Relaxed structures: LaSi2TaO8

One point defect at a time was put into LaSi2TaO8: Ta-on-Si antisite (site 2 of 2); Si interstitial. The perfect cell has 24 atoms. Its lattice was held, and the atoms relaxed.

A neutral Ta-on-Si antisite (site 2 of 2) in LaSi2TaO8 (I-4), 24-atom cell, spin-polarized, relaxed in r2SCAN:
24
Lattice="2.3972 2.3972 -5.5485 -2.3972 -2.3972 -5.5485 -4.7944 4.7944 0" pbc="T T T"
O -1.308 0.616 -10.099
O -3.486 4.179 -10.099
Ta -2.392 0.077 -8.345
Si -4.812 2.429 -8.317
Si 0.018 2.365 -8.317
Ta -2.402 4.717 -8.345
O -0.819 1.145 -7.632
O -3.975 3.649 -7.632
O -1.69 -0.988 -6.696
O -3.104 5.782 -6.696
O -2.991 1.199 -6.441
O -1.803 3.595 -6.441
La 0 0 -5.503
Si -2.397 2.397 -5.491
O -1.2 1.795 -4.527
O -3.595 2.999 -4.527
O -1.206 -0.838 -3.578
O -3.588 5.632 -3.578
O -3.603 0.808 -3.455
O -1.192 3.986 -3.455
O -1.517 1.078 -1.903
O -3.277 3.717 -1.903
Ta 0 0 -0.184
La -2.397 2.397 -0.001

A neutral Ta-on-Si antisite (site 2 of 2) in LaSi2TaO8 (I-4), 24-atom cell, spin-polarized, relaxed in PBEsol:
24
Lattice="2.3969 2.3969 -5.5055 -2.3969 -2.3969 -5.5055 -4.7939 4.7939 0" pbc="T T T"
La -2.397 2.397 -11.004
O -1.316 0.636 -9.986
O -3.478 4.158 -9.986
Ta -2.394 0.08 -8.276
Si -4.822 2.426 -8.252
Si 0.028 2.368 -8.252
Ta -2.4 4.714 -8.276
O -0.824 1.152 -7.555
O -3.97 3.642 -7.555
O -1.67 -1.008 -6.664
O -3.124 5.802 -6.664
O -2.999 1.186 -6.405
O -1.795 3.607 -6.405
La 0 0 -5.475
Si -2.397 2.397 -5.454
O -1.195 1.783 -4.489
O -3.599 3.011 -4.489
O -1.205 -0.849 -3.574
O -3.589 5.643 -3.574
O -3.601 0.818 -3.434
O -1.193 3.976 -3.434
O -1.504 1.098 -1.888
O -3.29 3.696 -1.888
Ta 0 0 -0.158

A neutral Ta-on-Si antisite (site 2 of 2) in LaSi2TaO8 (I-4), 24-atom cell, spin-polarized, relaxed in r2SCAN+rVV10:
24
Lattice="2.394 2.394 -5.5292 -2.394 -2.394 -5.5292 -4.7881 4.7881 0" pbc="T T T"
O -1.309 0.621 -10.052
O -3.479 4.167 -10.052
Ta -2.394 0.079 -8.313
Si -4.807 2.428 -8.288
Si 0.019 2.36 -8.288
Ta -2.395 4.709 -8.313
O -0.817 1.145 -7.596
O -3.971 3.643 -7.596
O -1.686 -0.993 -6.674
O -3.102 5.781 -6.674
O -2.988 1.195 -6.428
O -1.8 3.593 -6.428
La 0 0 -5.487
Si -2.394 2.394 -5.477
O -1.198 1.794 -4.512
O -3.59 2.994 -4.512
O -1.206 -0.84 -3.573
O -3.582 5.628 -3.573
O -3.596 0.805 -3.449
O -1.192 3.983 -3.449
O -1.514 1.08 -1.897
O -3.274 3.708 -1.897
Ta 0 0 -0.17
La -2.394 2.394 -0.001

A neutral Si interstitial in LaSi2TaO8 (I-4), 24-atom cell, spin-polarized, relaxed in r2SCAN:
25
Lattice="2.3972 2.3972 -5.5485 -2.3972 -2.3972 -5.5485 -4.7944 4.7944 0" pbc="T T T"
O -3.351 1.967 -8.759
Ta -2.373 -0.029 -8.228
Si -2.69 3.341 -7.905
O -0.703 1.138 -7.762
O -4.188 3.286 -7.088
O -2.858 6.102 -6.699
O -1.743 -1.072 -6.625
O -1.736 3.136 -6.564
O -2.939 0.999 -6.197
Si -2.372 -2.258 -5.7
La 0.042 0.344 -5.656
La -0.176 4.734 -5.589
Si -2.421 2.255 -5.343
O -5.87 2.022 -4.847
O 1.152 2.931 -4.77
O -3.411 3.312 -4.68
O -1.173 2.047 -4.358
O -1.379 -0.464 -3.849
O -3.68 0.913 -3.524
O -3.626 5.556 -3.482
Ta -4.781 3.07 -3.239
Si -2.438 0.111 -2.805
Si -2.528 4.758 -2.633
O -3.059 3.358 -2.159
O -1.627 1.183 -1.93

A neutral Si interstitial in LaSi2TaO8 (I-4), 24-atom cell, spin-polarized, relaxed in PBEsol:
25
Lattice="2.3969 2.3969 -5.5055 -2.3969 -2.3969 -5.5055 -4.7939 4.7939 0" pbc="T T T"
O -3.341 1.96 -8.697
Ta -2.372 -0.015 -8.16
Si -2.698 3.355 -7.842
O -0.707 1.135 -7.712
O -4.193 3.276 -7.011
O -2.857 6.104 -6.675
O -1.724 -1.059 -6.557
O -1.712 3.126 -6.516
O -2.948 0.992 -6.174
Si -2.367 -2.258 -5.651
La 0.043 0.36 -5.613
La -0.167 4.722 -5.542
Si -2.433 2.245 -5.292
O -5.863 2 -4.791
O 1.133 2.902 -4.72
O -3.398 3.353 -4.644
O -1.175 2.04 -4.305
O -1.392 -0.468 -3.853
O -3.668 0.945 -3.535
O -3.671 5.541 -3.437
Ta -4.781 3.094 -3.217
Si -2.438 0.123 -2.786
Si -2.535 4.745 -2.612
O -3.057 3.33 -2.137
O -1.604 1.182 -1.9

A neutral Si interstitial in LaSi2TaO8 (I-4), 24-atom cell, spin-polarized, relaxed in r2SCAN+rVV10:
25
Lattice="2.394 2.394 -5.5292 -2.394 -2.394 -5.5292 -4.7881 4.7881 0" pbc="T T T"
O -3.343 1.965 -8.73
Ta -2.372 -0.026 -8.197
Si -2.69 3.341 -7.876
O -0.702 1.137 -7.74
O -4.186 3.278 -7.058
O -2.845 6.094 -6.679
O -1.738 -1.066 -6.594
O -1.729 3.127 -6.544
O -2.939 0.996 -6.182
Si -2.366 -2.254 -5.675
La 0.043 0.353 -5.638
La -0.18 4.723 -5.568
Si -2.424 2.25 -5.323
O -5.858 2.015 -4.824
O 1.146 2.917 -4.746
O -3.402 3.322 -4.667
O -1.176 2.045 -4.337
O -1.383 -0.463 -3.849
O -3.674 0.924 -3.522
O -3.632 5.541 -3.463
Ta -4.774 3.073 -3.227
Si -2.436 0.115 -2.802
Si -2.524 4.745 -2.625
O -3.046 3.342 -2.153
O -1.62 1.174 -1.918
